Crystal record: CdMn3Se4 (P3m1)

The starting structure is that of MnSe (P6_3mc), with 1/4 of the Mn replaced by Cd in one ordered arrangement.

How was it computed?
GPAW relaxed the cell in PBE, with GPAW's PBE PAW data sets, plane waves to 550 eV, Gaussian smearing of 0.02 eV. That geometry also served for the hybrid PBE0 (VASP) and optB86b-vdW+U (VASP; U = 4 eV on Mn d).

Computing times, on virtual CPUs of a shared server
Method | k-points | One run
PBE (GPAW) | 7×7×2 | 2 min on 4 CPUs
optB86b-vdW+U (VASP) | 7×7×2 | not given
r2SCAN (VASP) | 7×7×2 | not given
PBE0 (VASP) | 4×4×1 | not given
One run is the wall time to compute the 8-atom cell from scratch, at fixed geometry with those k-points, plus any analysis of its bands, orbitals and charges, which differs between methods.

The formation energy's elemental references include antiferromagnetic fcc Mn. The spins were started parallel, and another order may lie lower.

Where are the atoms?
The crystal is trigonal (P3m1). Its primitive cell in extended XYZ format, in Å:
8
Lattice="2.1268 3.6838 0 -4.2537 0 0 0 0 13.7208" pbc="T T T"
Mn 0 2.456 3.342
Mn 0 2.456 10.344
Mn -2.127 1.228 13.705
Se 0 2.456 5.887
Se -2.127 1.228 2.554
Se 0 2.456 12.912
Se -2.127 1.228 9.569
Cd -2.127 1.228 6.888

Mn has 4 Se at 2.54 to 2.58 Å; Cd has 4 Se at 2.65 to 2.68 Å.

What does the calculation predict?
Property | Method and value
Band gap (eV) | PBE gives 0.19, PBE0 gives 2.28, optB86b-vdW+U gives 0.74
Formation energy (eV/atom) | PBE gives −0.400
Spin moment per atom (μB) | PBE gives 1.88, PBE0 gives 1.88, optB86b-vdW+U gives 1.88
Volume per atom (Å³) | PBE gives 26.87
Harmonic-mean electron mass (m_e) | optB86b-vdW+U gives 0.086

The PBE gap is so narrow that the bands may be crossed or inverted.

What is known of its stability?
At 0 K, the machine-learned potential MACE-MPA-0 finds no imaginary vibration in a supercell of 32 atoms.